Relaxed structures: Mg2PdIn

In Mg2PdIn, every Mg atom was replaced by Li, Sc or Cd. Each began in the structure of Mg2PdIn, and the atoms and the lattice relaxed within its symmetry.

Mg2PdIn (F-43m), unstable to distortion according to a learned potential, relaxed in PBEsol (VASP):
{"group": "F-43m", "cell": {"a": 6.603}, "sites": [["In", "4d", 0.25, 0.25, 0.75], ["Mg", "4b", 0, 0, 0.5], ["Mg", "4c", 0.25, 0.25, 0.25], ["Pd", "4a", 0, 0, 0]]}

Mg2PdIn (F-43m), unstable to distortion according to a learned potential, relaxed in WC (SIESTA):
{"group": "F-43m", "cell": {"a": 6.643}, "sites": [["In", "4d", 0.25, 0.25, 0.75], ["Mg", "4b", 0, 0, 0.5], ["Mg", "4c", 0.25, 0.25, 0.25], ["Pd", "4a", 0, 0, 0]]}

Li2PdIn (F-43m), relaxed in r2SCAN (VASP):
{"group": "F-43m", "cell": {"a": 6.349}, "sites": [["In", "4d", 0.25, 0.25, 0.75], ["Li", "4b", 0, 0, 0.5], ["Li", "4c", 0.25, 0.25, 0.25], ["Pd", "4a", 0, 0, 0]]}

Li2PdIn (F-43m), relaxed in WC (SIESTA):
{"group": "F-43m", "cell": {"a": 6.359}, "sites": [["In", "4d", 0.25, 0.25, 0.75], ["Li", "4b", 0, 0, 0.5], ["Li", "4c", 0.25, 0.25, 0.25], ["Pd", "4a", 0, 0, 0]]}

Sc2PdIn (F-43m), unstable to distortion according to a learned potential, relaxed in r2SCAN (VASP):
{"group": "F-43m", "cell": {"a": 6.767}, "sites": [["In", "4d", 0.25, 0.25, 0.75], ["Pd", "4a", 0, 0, 0], ["Sc", "4b", 0, 0, 0.5], ["Sc", "4c", 0.25, 0.25, 0.25]]}

Sc2PdIn (F-43m), unstable to distortion according to a learned potential, relaxed in PBEsol (VASP):
{"group": "F-43m", "cell": {"a": 6.694}, "sites": [["In", "4d", 0.25, 0.25, 0.75], ["Pd", "4a", 0, 0, 0], ["Sc", "4b", 0, 0, 0.5], ["Sc", "4c", 0.25, 0.25, 0.25]]}

Sc2PdIn (F-43m), unstable to distortion according to a learned potential, relaxed in WC (SIESTA):
{"group": "F-43m", "cell": {"a": 6.714}, "sites": [["In", "4d", 0.25, 0.25, 0.75], ["Pd", "4a", 0, 0, 0], ["Sc", "4b", 0, 0, 0.5], ["Sc", "4c", 0.25, 0.25, 0.25]]}

Cd2PdIn (F-43m), unstable to distortion according to a learned potential, relaxed in PBEsol (VASP):
{"group": "F-43m", "cell": {"a": 6.694}, "sites": [["Cd", "4b", 0, 0, 0.5], ["Cd", "4c", 0.25, 0.25, 0.25], ["In", "4d", 0.25, 0.25, 0.75], ["Pd", "4a", 0, 0, 0]]}

Cd2PdIn (F-43m), unstable to distortion according to a learned potential, relaxed in WC (SIESTA):
{"group": "F-43m", "cell": {"a": 6.681}, "sites": [["Cd", "4b", 0, 0, 0.5], ["Cd", "4c", 0.25, 0.25, 0.25], ["In", "4d", 0.25, 0.25, 0.75], ["Pd", "4a", 0, 0, 0]]}

Cd2PdIn (F-43m), held on the lattice of Mg2PdIn, relaxed in r2SCAN (VASP):
{"group": "F-43m", "cell": {"a": 6.63}, "sites": [["Cd", "4b", 0, 0, 0.5], ["Cd", "4c", 0.25, 0.25, 0.25], ["In", "4d", 0.25, 0.25, 0.75], ["Pd", "4a", 0, 0, 0]]}

Cd2PdIn (F-43m), held on the lattice of Mg2PdIn, relaxed in PBEsol (VASP):
{"group": "F-43m", "cell": {"a": 6.603}, "sites": [["Cd", "4b", 0, 0, 0.5], ["Cd", "4c", 0.25, 0.25, 0.25], ["In", "4d", 0.25, 0.25, 0.75], ["Pd", "4a", 0, 0, 0]]}

Cd2PdIn (F-43m), held on the lattice of Mg2PdIn, relaxed in WC (SIESTA):
{"group": "F-43m", "cell": {"a": 6.643}, "sites": [["Cd", "4b", 0, 0, 0.5], ["Cd", "4c", 0.25, 0.25, 0.25], ["In", "4d", 0.25, 0.25, 0.75], ["Pd", "4a", 0, 0, 0]]}
